Relaxed structures: Mg5YAg6

Films of Mg5YAg6 with (001) faces were cut to different thicknesses. Each has the bulk's composition, and bare surfaces. Indices refer to the conventional cell of the ordered crystal (P2/m). On the cubic axes of the simpler crystal in which Mg and Y aren't told apart, (001) is of the type {110}. The in-plane lattice was held at the bulk's, and all atoms relaxed.

Mg5YAg6 (P2/m), relaxed in r2SCAN+D3(BJ)+SOC:
{"group": "P2/m", "cell": {"a": 4.753, "b": 6.657, "c": 7.459, "beta": 108.19}, "sites": [["Ag", "2j", 0.5, 0.2629, 0], ["Ag", "4o", 0.1736, 0.2639, 0.3458], ["Mg", "1b", 0, 0.5, 0], ["Mg", "2m", 0.3301, 0, 0.6603], ["Mg", "2n", 0.3386, 0.5, 0.6782], ["Y", "1a", 0, 0, 0]]}

The (001) surface of Mg5YAg6 (P2/m), 7.1 Å film, relaxed in r2SCAN:
12
Lattice="4.7976 0 0 0 6.7169 0 0 0 17.9036" pbc="T T F"
Mg 4.751 0 6.583
Ag 2.352 1.757 6.553
Mg 4.751 3.358 6.614
Ag 2.352 4.96 6.553
Y 2.352 0 8.952
Ag 4.751 1.814 8.952
Mg 2.352 3.358 8.952
Ag 4.751 4.902 8.952
Mg 4.751 0 11.32
Mg 4.751 3.358 11.29
Ag 2.352 1.757 11.35
Ag 2.352 4.96 11.35

The (001) surface of Mg5YAg6 (P2/m), 7.1 Å film, relaxed in PBEsol:
12
Lattice="4.7634 0 0 0 6.6537 0 0 0 17.9036" pbc="T T F"
Mg 4.717 0 6.606
Ag 2.335 1.743 6.58
Mg 4.717 3.327 6.596
Ag 2.335 4.91 6.58
Y 2.335 0 8.952
Ag 4.717 1.803 8.952
Mg 2.335 3.327 8.952
Ag 4.717 4.851 8.952
Mg 4.717 0 11.298
Ag 2.335 1.743 11.324
Mg 4.717 3.327 11.308
Ag 2.335 4.91 11.324

The (001) surface of Mg5YAg6 (P2/m), 7.1 Å film, relaxed in r2SCAN+D3(BJ)+SOC:
12
Lattice="4.7523 0 0 0 6.658 0 0 0 17.9036" pbc="T T F"
Mg 4.706 0 6.577
Ag 2.33 1.736 6.551
Mg 4.706 3.329 6.607
Ag 2.33 4.923 6.551
Y 2.33 0 8.952
Ag 4.706 1.804 8.952
Mg 2.33 3.329 8.952
Ag 4.706 4.854 8.952
Mg 4.706 0 11.326
Mg 4.706 3.329 11.297
Ag 2.33 1.736 11.353
Ag 2.33 4.923 11.353

The (001) surface of Mg5YAg6 (P2/m), 14.2 Å film, relaxed in r2SCAN:
24
Lattice="4.7976 0 0 0 6.7169 0 0 0 25.005" pbc="T T F"
Mg 4.726 0 6.51
Ag 2.328 1.788 6.499
Ag 2.328 4.929 6.499
Mg 4.726 3.358 6.631
Y 2.328 0 8.851
Mg 2.328 3.358 8.931
Ag 4.727 1.788 8.999
Ag 4.727 4.929 8.999
Mg 4.727 0 11.349
Mg 4.727 3.358 11.292
Ag 2.328 1.738 11.37
Ag 2.328 4.979 11.37
Ag 4.728 1.738 13.635
Ag 4.728 4.979 13.635
Mg 2.329 0 13.656
Mg 2.329 3.358 13.713
Ag 2.33 1.788 16.006
Ag 2.33 4.929 16.006
Mg 4.728 3.358 16.074
Y 4.728 0 16.154
Mg 2.33 3.358 18.374
Mg 2.33 0 18.495
Ag 4.729 1.788 18.506
Ag 4.729 4.929 18.506

The (001) surface of Mg5YAg6 (P2/m), 14.2 Å film, relaxed in PBEsol:
24
Lattice="4.7634 0 0 0 6.6537 0 0 0 25.005" pbc="T T F"
Mg 4.692 0 6.56
Ag 2.31 1.773 6.569
Mg 4.692 3.327 6.597
Ag 2.31 4.88 6.569
Y 2.311 0 8.897
Ag 4.692 1.776 8.976
Mg 2.311 3.327 8.971
Ag 4.692 4.878 8.976
Mg 4.693 0 11.329
Mg 4.693 3.327 11.282
Ag 2.311 1.718 11.396
Ag 2.311 4.936 11.396
Ag 4.694 1.718 13.609
Ag 4.694 4.936 13.609
Mg 2.313 0 13.676
Mg 2.313 3.327 13.723
Ag 2.313 1.776 16.029
Mg 4.695 3.327 16.034
Ag 2.313 4.878 16.029
Y 4.695 0 16.108
Mg 2.313 0 18.445
Ag 4.695 1.773 18.436
Mg 2.314 3.327 18.408
Ag 4.695 4.88 18.436

The (001) surface of Mg5YAg6 (P2/m), 14.2 Å film, relaxed in r2SCAN+D3(BJ)+SOC:
24
Lattice="4.7523 0 0 0 6.658 0 0 0 25.005" pbc="T T F"
Mg 4.682 0 6.526
Ag 2.305 1.768 6.517
Ag 2.305 4.89 6.517
Mg 4.682 3.329 6.662
Y 2.306 0 8.866
Mg 2.306 3.329 8.947
Ag 4.682 1.777 9.038
Ag 4.682 4.881 9.038
Mg 4.682 3.329 11.314
Mg 4.682 0 11.36
Ag 2.306 1.719 11.372
Ag 2.306 4.939 11.372
Mg 2.307 0 13.645
Ag 4.683 1.719 13.633
Ag 4.683 4.939 13.633
Mg 2.307 3.329 13.691
Ag 2.307 1.777 15.967
Ag 2.307 4.881 15.967
Y 4.684 0 16.139
Mg 4.684 3.329 16.058
Mg 2.308 3.329 18.343
Mg 2.308 0 18.479
Ag 4.684 1.768 18.488
Ag 4.684 4.89 18.488

The (001) surface of Mg5YAg6 (P2/m), 21.3 Å film, relaxed in r2SCAN:
36
Lattice="4.7976 0 0 0 6.7169 0 0 0 32.1064" pbc="T T F"
Mg 4.71 0 6.486
Ag 2.311 1.791 6.473
Ag 2.311 4.926 6.473
Mg 4.71 3.358 6.607
Y 2.311 0 8.831
Mg 2.311 3.358 8.901
Ag 4.71 1.783 8.972
Ag 4.71 4.933 8.972
Mg 4.708 3.358 11.246
Mg 4.708 0 11.328
Ag 2.31 1.75 11.351
Ag 2.31 4.967 11.351
Mg 2.307 0 13.626
Ag 4.706 1.769 13.588
Ag 4.706 4.948 13.588
Mg 2.307 3.358 13.737
Y 4.704 0 16.053
Ag 2.305 1.766 16.053
Mg 4.704 3.358 16.053
Ag 2.305 4.951 16.053
Mg 2.304 3.358 18.37
Mg 2.304 0 18.481
Ag 4.702 1.769 18.518
Ag 4.702 4.948 18.518
Mg 4.7 0 20.779
Ag 2.301 1.75 20.755
Ag 2.301 4.967 20.755
Mg 4.7 3.358 20.86
Ag 4.699 1.783 23.134
Ag 4.699 4.933 23.134
Mg 2.3 3.358 23.206
Y 2.3 0 23.276
Mg 4.698 3.358 25.5
Mg 4.698 0 25.621
Ag 2.299 1.791 25.634
Ag 2.299 4.926 25.634

The (001) surface of Mg5YAg6 (P2/m), 21.3 Å film, relaxed in PBEsol:
36
Lattice="4.7634 0 0 0 6.6537 0 0 0 32.1064" pbc="T T F"
Mg 4.678 0 6.557
Ag 2.297 1.775 6.563
Mg 4.678 3.327 6.598
Ag 2.297 4.878 6.563
Y 2.296 0 8.894
Ag 4.678 1.774 8.977
Mg 2.296 3.327 8.962
Ag 4.678 4.88 8.977
Mg 4.676 0 11.332
Mg 4.676 3.327 11.268
Ag 2.295 1.725 11.392
Ag 2.295 4.928 11.392
Ag 4.672 1.743 13.601
Ag 4.672 4.911 13.601
Mg 2.291 0 13.66
Mg 2.291 3.327 13.745
Y 4.67 0 16.053
Ag 2.289 1.75 16.053
Mg 4.67 3.327 16.053
Ag 2.289 4.903 16.053
Mg 2.287 0 18.446
Mg 2.287 3.327 18.361
Ag 4.669 1.743 18.506
Ag 4.669 4.911 18.506
Ag 2.283 1.725 20.714
Ag 2.283 4.928 20.714
Mg 4.665 0 20.774
Mg 4.665 3.327 20.838
Ag 4.663 1.774 23.13
Mg 2.282 3.327 23.145
Ag 4.663 4.88 23.13
Y 2.282 0 23.212
Mg 4.663 0 25.549
Ag 2.281 1.775 25.544
Mg 4.663 3.327 25.508
Ag 2.281 4.878 25.544

The (001) surface of Mg5YAg6 (P2/m), 21.3 Å film, relaxed in r2SCAN+D3(BJ)+SOC:
36
Lattice="4.7523 0 0 0 6.658 0 0 0 32.1064" pbc="T T F"
Mg 4.664 0 6.533
Ag 2.288 1.77 6.524
Ag 2.288 4.888 6.524
Mg 4.664 3.329 6.663
Y 2.288 0 8.879
Ag 4.664 1.773 9.033
Mg 2.288 3.329 8.951
Ag 4.664 4.885 9.033
Mg 4.663 3.329 11.292
Mg 4.663 0 11.364
Ag 2.287 1.732 11.388
Ag 2.287 4.926 11.388
Mg 2.285 0 13.645
Ag 4.661 1.75 13.608
Ag 4.661 4.908 13.608
Mg 2.285 3.329 13.75
Y 4.66 0 16.053
Ag 2.283 1.756 16.053
Mg 4.66 3.329 16.053
Ag 2.283 4.902 16.053
Mg 2.282 3.329 18.356
Mg 2.282 0 18.461
Ag 4.658 1.75 18.498
Ag 4.658 4.908 18.498
Mg 4.656 0 20.742
Ag 2.28 1.732 20.719
Ag 2.28 4.926 20.719
Mg 4.656 3.329 20.815
Ag 4.655 1.773 23.073
Ag 4.655 4.885 23.073
Y 2.279 0 23.227
Mg 2.279 3.329 23.155
Mg 4.655 3.329 25.443
Mg 4.655 0 25.573
Ag 2.279 1.77 25.582
Ag 2.279 4.888 25.582
